TiPdTe4 (P2/m)

TiPdTe4 was built from TiNiTe4 (P2/m; itself made from NiTe2 by substitution) by replacing Ni by Fe, then replacing Fe by Pd.

The DFT code relaxed the cell in rVV10, with the DFT code's soft PAW datasets, plane waves to 420 eV, Gaussian smearing of 0.1 eV. That geometry also served for r2SCAN+rVV10.

Computing times, on virtual CPUs of a shared Intel Xeon (Granite Rapids) server
Method | k-points | One run
rVV10 | 5×5×5 | 2.1 min on 2 CPUs
r2SCAN+rVV10 | 5×5×5 | 2.8 min on 2 CPUs
HSE03 | 3×3×3 | 4.9 min on 4 CPUs
One run is the wall time to compute the 12-atom cell from scratch, at fixed geometry with those k-points, plus any analysis of its bands, orbitals and charges, which differs between methods.

A machine-learned potential finds that this structure, once disturbed, distorts and gains at least 39 meV per atom. The density of states is a broadened average over interpolated bands, and can be 20% or more from the value at the Fermi level itself. The geometry comes from the rVV10 functional, which tends to make lattice constants too large, by up to about 3%.

The crystal is monoclinic (P2/m). Its 12-atom cell in POSCAR format:
TiPdTe4
1.0
7.9182 -0.0581 0.0588
-3.8211 6.9354 -0.0588
2.0169 3.4575 6.0887
Ti Pd Te
2 2 8
Direct
0 0.5 0
0.5 0 0
0 0 0
0.5 0.5 0
0.7063 0.5434 0.2504
0.8036 0.4662 0.7303
0.1964 0.5338 0.2697
0.7937 0.9566 0.7496
0.2063 0.0434 0.2504
0.3036 0.9662 0.7303
0.6964 0.0338 0.2697
0.2937 0.4566 0.7496

Formation energy (eV/atom): rVV10 gives −0.397
Volume per atom (Å³): rVV10 gives 27.75
Density of states within 0.4 eV of E_F (states/eV per atom): rVV10 gives 0.62, r2SCAN+rVV10 gives 0.53

It has no band gap in rVV10, and the states at the Fermi level are mainly Te p and Ti d.